Relaxed structures: Pd5Cu2Sb

In Pd5Cu2Sb, every Cu atom was replaced by Li, Mn, Ni or Ag. Each began in the structure of Pd5Cu2Sb, and the atoms and the lattice relaxed within its symmetry.

Pd5Cu2Sb (I4/mmm), relaxed in PBEsol (our DFT code):
{"group": "I4/mmm", "cell": {"a": 4.035, "c": 14.114}, "sites": [["Cu", "4e", 0, 0, 0.2487], ["Pd", "2a", 0, 0, 0], ["Pd", "8g", 0, 0.5, 0.1355], ["Sb", "2b", 0, 0, 0.5]]}

Pd5Li2Sb (I4/mmm), relaxed in r2SCAN (VASP):
{"group": "I4/mmm", "cell": {"a": 4.208, "c": 13.208}, "sites": [["Li", "4e", 0, 0, 0.2484], ["Pd", "2a", 0, 0, 0], ["Pd", "8g", 0, 0.5, 0.137], ["Sb", "2b", 0, 0, 0.5]]}

Pd5Mn2Sb (I4/mmm), spin-polarized, not the ground state, relaxed in r2SCAN (VASP):
{"group": "I4/mmm", "cell": {"a": 4.071, "c": 15.099}, "sites": [["Mn", "4e", 0, 0, 0.2494], ["Pd", "2a", 0, 0, 0], ["Pd", "8g", 0, 0.5, 0.1329], ["Sb", "2b", 0, 0, 0.5]]}

Pd5Ni2Sb (I4/mmm), spin-polarized, relaxed in r2SCAN (VASP) (doubtful):
{"group": "I4/mmm", "cell": {"a": 4.026, "c": 14.403}, "sites": [["Ni", "4e", 0, 0, 0.2491], ["Pd", "2a", 0, 0, 0], ["Pd", "8g", 0, 0.5, 0.1383], ["Sb", "2b", 0, 0, 0.5]]}

Pd5Li2Sb (I4/mmm), held on the lattice of Pd5Cu2Sb, relaxed in PBEsol (our DFT code):
{"group": "I4/mmm", "cell": {"a": 4.035, "c": 14.114}, "sites": [["Li", "4e", 0, 0, 0.2496], ["Pd", "2a", 0, 0, 0], ["Pd", "8g", 0, 0.5, 0.1362], ["Sb", "2b", 0, 0, 0.5]]}

Pd5Li2Sb (I4/mmm), held on the lattice of Pd5Cu2Sb, relaxed in r2SCAN (VASP):
{"group": "I4/mmm", "cell": {"a": 4.072, "c": 14.199}, "sites": [["Li", "4e", 0, 0, 0.2495], ["Pd", "2a", 0, 0, 0], ["Pd", "8g", 0, 0.5, 0.1364], ["Sb", "2b", 0, 0, 0.5]]}
